Relaxed structures: SnSiO4

Films of SnSiO4 with (010) faces were cut to different thicknesses. Each has the bulk's composition, and bare surfaces. Indices refer to the conventional cell of the ordered crystal (Cmmm). On the tetragonal axes of the simpler crystal in which Si and Sn aren't told apart, (010) is of the type {110}. The in-plane lattice was held at the bulk's, and all atoms relaxed.

The (010) surface of SnSiO4 (Cmmm), 6.4 Å film, relaxed in LDA:
12
Lattice="2.9314 0 0 0 6.2176 0 0 0 18.4451" pbc="T T F"
O 0 0 6.35
Si 1.466 0 7.247
O 1.466 1.808 7.394
O 1.466 4.41 7.394
Sn 0 3.109 7.86
O 0 0 8.623
O 0 3.109 9.822
Sn 0 0 10.585
O 1.466 1.301 11.051
O 1.466 4.917 11.051
Si 1.466 3.109 11.198
O 0 3.109 12.095

The (010) surface of SnSiO4 (Cmmm), 9.6 Å film, relaxed in LDA:
18
Lattice="2.9314 0 0 0 6.2176 0 0 0 21.6313" pbc="T T F"
O 0 0 6.479
Si 1.466 0 7.41
O 1.466 1.812 7.404
O 1.466 4.405 7.404
Sn 0 3.109 7.724
O 0 0 8.754
O 0 3.109 9.696
Sn 0 0 10.816
O 1.466 1.399 10.816
Si 1.466 3.109 10.816
O 1.466 4.818 10.816
O 0 3.109 11.935
O 0 0 12.878
Sn 0 3.109 13.907
Si 1.466 0 14.221
O 1.466 1.812 14.227
O 1.466 4.405 14.227
O 0 0 15.152

The (010) surface of SnSiO4 (Cmmm), 12.7 Å film, relaxed in LDA:
24
Lattice="2.9314 0 0 0 6.2176 0 0 0 24.8175" pbc="T T F"
O 0 0 6.413
Si 1.466 0 7.335
O 1.466 1.813 7.403
O 1.466 4.404 7.403
Sn 0 3.109 7.787
O 0 0 8.682
O 0 3.109 9.759
Sn 0 0 10.697
O 1.466 1.377 10.84
O 1.466 4.841 10.84
Si 1.466 3.109 10.94
O 0 3.109 12.017
O 0 0 12.8
Si 1.466 0 13.877
O 1.466 1.732 13.977
O 1.466 4.485 13.977
Sn 0 3.109 14.12
O 0 0 15.059
O 0 3.109 16.136
Sn 0 0 17.031
O 1.466 1.295 17.414
O 1.466 4.922 17.414
Si 1.466 3.109 17.483
O 0 3.109 18.405

The (010) surface of SnSiO4 (Cmmm), 15.9 Å film, relaxed in LDA:
30
Lattice="2.9314 0 0 0 6.2176 0 0 0 28.0037" pbc="T T F"
O 0 0 6.442
Si 1.466 0 7.368
O 1.466 1.813 7.399
O 1.466 4.405 7.399
Sn 0 3.109 7.752
O 0 0 8.716
O 0 3.109 9.723
Sn 0 0 10.752
O 1.466 1.382 10.832
O 1.466 4.836 10.832
Si 1.466 3.109 10.882
O 0 3.109 11.962
O 0 0 12.859
Si 1.466 0 14.002
O 1.466 1.749 14.002
Sn 0 3.109 14.002
O 1.466 4.469 14.002
O 0 0 15.145
O 0 3.109 16.041
Si 1.466 3.109 17.122
O 1.466 1.382 17.171
O 1.466 4.836 17.171
Sn 0 0 17.251
O 0 3.109 18.281
O 0 0 19.288
Sn 0 3.109 20.251
Si 1.466 0 20.636
O 1.466 1.813 20.605
O 1.466 4.405 20.605
O 0 0 21.561
